Crystal record: LaCuSn (P63mc)

LaCuSn was derived from LaAuSn (P63mc) by replacing Au by Cu.

Method
We optimised the atoms and lattice with plane-wave PBEsol in our DFT code, keeping the symmetry. For comparison we relaxed it with the machine-learned potential PET-MAD-S 1.6 and r2SCAN (our DFT code).

Computing times, on virtual CPUs of a shared AMD EPYC server
Method | k-points | One run
PBEsol (our DFT code) | 10×10×5 | 30 s on 1 CPU
r2SCAN (our DFT code) | 10×10×5 | 34 s on 1 CPU
TASK (VASP) | 10×10×5 | not given
HSE06 (our DFT code) | 8×8×4 | 51 s on 6 CPUs
PET-MAD-S 1.6 | n/a | under 1 s on 1 CPU
One run is the wall time to compute the 6-atom cell from scratch, at fixed geometry with those k-points, plus any analysis of its bands, orbitals and charges, which differs between methods.

The density of states is a broadened average over interpolated bands, and can be 20% or more from the value at the Fermi level itself. A review of the runs doubts the highest phonon at Γ, density of states, volume per atom, bulk modulus and shear modulus from r2SCAN (our DFT code) and PET-MAD-S 1.6, as this method may have relaxed the cell to another structure than the given one.

Structure
The crystal is hexagonal (P63mc). Its primitive cell in POSCAR format:
LaCuSn
1.0
-4.5821 0 0
2.291 -3.9682 0
0 0 7.8149
Sn La Cu
2 2 2
Direct
0.3333 0.6667 0.7683
0.6667 0.3333 0.2683
0 0 0.001
0 0 0.501
0.3333 0.6667 0.2065
0.6667 0.3333 0.7065

Properties
Property | PBEsol | PET-MAD-S 1.6 | r2SCAN
Formation energy (eV/atom) | −0.607 | −0.671 | −0.671
Volume per atom (Å³) | 23.68 | 25.09 | 25.16
Bulk modulus (GPa) | 71 | 65 | 71
Density of states at E_F (states/eV per atom) | 0.21 | n/a | 0.29
Shear modulus (GPa) | 39 | 33 | 43
Debye temperature from elasticity (K) | 264 | 245 | 279
Highest phonon at Γ (cm⁻¹) | 175 | 176 | 185

It has no band gap in PBEsol, and the states at the Fermi level are mainly La d. PBEsol in the program GPAW has no result, as it didn't converge within the allowed steps.

Experiment
A sample of this composition has been made, with a cell that fits P63/mmc (Sebastian et al., 2006).

Stability
At 0 K, PBEsol finds no imaginary vibration at the zone centre. The hybrid HSE06 in our DFT code relaxes the crystal into a higher symmetry, or very nearly so.